Relaxed structures: TaNbO5

One point defect at a time was put into TaNbO5: O vacancy (next to 2 Ta); O vacancy (next to 1 Nb and 2 Ta); Nb-on-Ta antisite. The perfect cell has 28 atoms. Its lattice was held, and the atoms relaxed.

TaNbO5 (Pm), relaxed in PBEsol:
{"group": "Pm", "cell": {"a": 3.839, "b": 3.851, "c": 6.775, "beta": 106.05}, "sites": [["Nb", "1b", 0.6371, 0.5, 0.7869], ["O", "1a", 0.3595, 0, 0.2061], ["O", "1a", 0.6715, 0, 0.8016], ["O", "1b", 0.1891, 0.5, 0.8714], ["O", "1b", 0.4824, 0.5, 0.4997], ["O", "1b", 0.8146, 0.5, 0.1311], ["Ta", "1b", 0.3458, 0.5, 0.2032]]}

A neutral O vacancy (next to 2 Ta) in TaNbO5 (Pm), 28-atom cell, spin-polarized, relaxed in PBEsol:
27
Lattice="0 -7.7028 0 1.9935 -3.8514 6.5024 -7.6775 3.8514 0.0322" pbc="T T T"
O -0.919 -7.488 0.903
O -0.919 -4.066 0.903
O -4.832 -3.677 0.952
O -4.832 -0.174 0.952
Ta -6.718 -3.922 1.347
O -2.697 -1.926 1.273
Ta -6.718 0.071 1.347
O -3.044 -5.777 1.357
Ta -2.869 -3.85 1.358
Ta -2.869 -0.001 1.358
O -6.744 1.926 1.448
O -6.705 -3.628 3.199
O -6.705 -0.223 3.199
O -2.831 -3.795 3.259
O -2.831 -0.057 3.259
O 1.022 -9.628 4.931
Nb -2.801 -7.699 5.147
Nb 1.016 -7.699 5.106
O -2.774 -5.777 5.126
Nb -2.801 -3.855 5.147
Nb 1.016 -3.855 5.106
O 1.08 -5.777 5.281
O -2.876 -1.926 5.281
O -0.878 -7.727 5.699
O -0.878 -3.827 5.699
O -4.735 -7.621 5.755
O -4.735 -3.933 5.755

A neutral O vacancy (next to 2 Ta) in TaNbO5 (Pm), 28-atom cell, spin-polarized, relaxed in r2SCAN:
27
Lattice="0 -7.7055 0 1.9941 -3.8527 6.5218 -7.6799 3.8527 0.0324" pbc="T T T"
O -0.918 -7.482 0.914
O -0.918 -4.077 0.914
O -4.834 -3.676 0.956
O -4.834 -0.177 0.956
O -2.695 -1.926 1.272
O -3.057 -5.779 1.366
Ta -6.719 -3.922 1.354
Ta -2.866 -3.852 1.367
Ta -2.866 -0.001 1.367
Ta -6.719 0.069 1.354
O -6.761 1.926 1.482
O -6.701 -3.619 3.205
O -6.701 -0.234 3.205
O -2.827 -3.79 3.263
O -2.827 -0.062 3.263
O 1.021 -9.632 4.923
Nb 1.018 -7.702 5.11
O -2.775 -5.779 5.128
Nb 1.018 -3.856 5.11
Nb -2.801 -7.702 5.157
Nb -2.801 -3.856 5.157
O 1.079 -5.779 5.305
O -2.887 -1.926 5.297
O -0.878 -7.735 5.72
O -0.878 -3.824 5.72
O -4.737 -7.623 5.777
O -4.737 -3.936 5.777

A neutral O vacancy (next to 1 Nb and 2 Ta) in TaNbO5 (Pm), 28-atom cell, relaxed in PBEsol:
27
Lattice="0 -7.7028 0 1.9935 -3.8514 6.5024 -7.6775 3.8514 0.0322" pbc="T T T"
O -4.794 0 0.834
O -0.936 -3.851 0.889
O -0.964 0 0.888
O -2.992 -5.76 1.289
Ta -6.722 -3.851 1.337
Ta -2.854 -3.851 1.316
O -2.992 -1.943 1.289
O -6.55 -1.94 1.395
Ta -6.687 0 1.355
Ta -2.9 0 1.351
O -6.55 1.94 1.395
O -2.962 -3.851 3.238
O -2.96 0 3.235
O -6.664 -3.851 3.291
O 0.934 -3.851 3.259
Nb 1.008 -7.703 5.121
Nb -2.843 -3.851 5.113
Nb 0.998 -3.851 5.132
Nb -2.824 -7.703 5.174
O -2.751 -5.782 5.216
O -2.751 -1.921 5.216
O 1.092 -9.628 5.263
O 1.092 -5.777 5.263
O -0.887 -3.851 5.635
O -4.713 -7.703 5.736
O -0.893 -7.703 5.671
O -4.714 -3.851 5.711

A neutral O vacancy (next to 1 Nb and 2 Ta) in TaNbO5 (Pm), 28-atom cell, relaxed in r2SCAN:
27
Lattice="0 -7.7055 0 1.9941 -3.8527 6.5218 -7.6799 3.8527 0.0324" pbc="T T T"
O -0.946 -3.853 0.892
O -4.799 0 0.874
O -0.972 0 0.859
O -3.006 -5.763 1.305
Ta -6.739 -3.853 1.346
Ta -2.875 -3.853 1.303
O -3.006 -1.942 1.305
O -6.587 -1.942 1.393
Ta -6.695 0 1.366
Ta -2.895 0 1.376
O -6.587 1.942 1.393
O -2.738 -7.705 3.242
O -2.978 -3.853 3.247
O -6.65 -3.853 3.296
O 0.936 -3.853 3.267
Nb 1.017 -7.705 5.122
Nb -2.85 -3.853 5.113
Nb 0.982 -3.853 5.143
Nb -2.838 -7.705 5.201
O -2.788 -5.782 5.239
O -2.788 -1.923 5.239
O 1.096 -9.635 5.26
O 1.096 -5.776 5.26
O -0.898 -3.853 5.645
O -0.873 -7.705 5.699
O -4.723 -3.853 5.735
O -4.704 -7.705 5.761

A neutral Nb-on-Ta antisite in TaNbO5 (Pm), 28-atom cell, relaxed in PBEsol:
28
Lattice="0 -7.7028 0 1.9935 -3.8514 6.5024 -7.6775 3.8514 0.0322" pbc="T T T"
O -0.947 0 0.847
O -4.795 -3.851 0.868
O -0.951 -3.851 0.862
O -4.79 0 0.884
Ta -2.901 -3.851 1.338
Ta -2.889 0 1.339
O -2.818 -5.777 1.351
Nb -6.736 -3.851 1.377
O -6.663 -1.934 1.351
O -2.818 -1.926 1.351
Ta -6.729 0 1.356
O -6.663 1.934 1.351
O 0.914 -3.851 3.245
O 0.908 -7.703 3.256
O -2.936 -3.851 3.268
O -2.91 0 3.266
Nb -2.859 -7.703 5.141
Nb 0.988 -7.703 5.136
Nb -2.846 -3.851 5.137
Nb 0.995 -3.851 5.125
O 1.104 -9.628 5.206
O -2.73 -5.776 5.229
O 1.104 -5.778 5.206
O -2.73 -1.927 5.229
O -4.722 -7.703 5.667
O -0.879 -7.703 5.684
O -4.719 -3.851 5.701
O -0.882 -3.851 5.68

A neutral Nb-on-Ta antisite in TaNbO5 (Pm), 28-atom cell, relaxed in r2SCAN:
28
Lattice="0 -7.7055 0 1.9941 -3.8527 6.5218 -7.6799 3.8527 0.0324" pbc="T T T"
O -4.795 -3.853 0.875
O -0.951 -3.853 0.869
O -4.791 0 0.893
O -0.948 0 0.852
Ta -2.898 -3.853 1.347
Ta -2.886 0 1.348
O -2.832 -5.779 1.351
Nb -6.734 -3.853 1.389
O -6.677 -1.933 1.351
O -2.832 -1.927 1.351
Ta -6.726 0 1.366
O -6.677 1.933 1.351
O 0.922 -7.705 3.268
O -2.925 -3.853 3.276
O 0.924 -3.853 3.253
O -2.894 0 3.273
Nb -2.857 -7.705 5.15
Nb -2.844 -3.853 5.147
Nb 0.998 -3.853 5.134
O 1.095 -9.631 5.22
Nb 0.991 -7.705 5.151
O -2.738 -5.778 5.244
O 1.095 -5.78 5.22
O -2.738 -1.928 5.244
O -4.723 -7.705 5.679
O -0.878 -7.705 5.705
O -4.719 -3.853 5.721
O -0.882 -3.853 5.698
